Relaxed structures: Sb2Te3

A uniaxial stress strained Sb2Te3 along [11-20]. Positive strain is tensile. The atoms and the rest of the lattice relaxed, so that the only stress is the imposed one.

Sb2Te3 (R-3m), +1.5% uniaxial strain along [11-20], relaxed in PBE+D3(BJ) (VASP):
{"group": "C2/m", "cell": {"a": 7.373, "b": 4.338, "c": 10.158, "beta": 103.44}, "sites": [["Sb", "4i", 0.1009, 0.5, 0.8028], ["Te", "2a", 0, 0, 0], ["Te", "4i", 0.2103, 0, 0.63]]}

Sb2Te3 (R-3m), +3% uniaxial strain along [11-20], relaxed in PBE+D3(BJ) (VASP):
{"group": "C2/m", "cell": {"a": 7.345, "b": 4.402, "c": 10.075, "beta": 102.94}, "sites": [["Sb", "4i", 0.1009, 0.5, 0.8025], ["Te", "2a", 0, 0, 0], ["Te", "4i", 0.2104, 0, 0.6298]]}

Sb2Te3 (R-3m), +4.5% uniaxial strain along [11-20], relaxed in PBE+D3(BJ) (VASP):
{"group": "C2/m", "cell": {"a": 7.312, "b": 4.467, "c": 9.995, "beta": 102.41}, "sites": [["Sb", "4i", 0.101, 0.5, 0.8022], ["Te", "2a", 0, 0, 0], ["Te", "4i", 0.2106, 0, 0.6296]]}

Sb2Te3 (R-3m), +4.5% uniaxial strain along [11-20], other dimensions held, relaxed in PBE+D3(BJ) (VASP):
{"group": "C2/m", "cell": {"a": 7.403, "b": 4.467, "c": 10.241, "beta": 103.94}, "sites": [["Sb", "4i", 0.098, 0.5, 0.8046], ["Te", "2a", 0, 0, 0], ["Te", "4i", 0.2051, 0, 0.635]]}
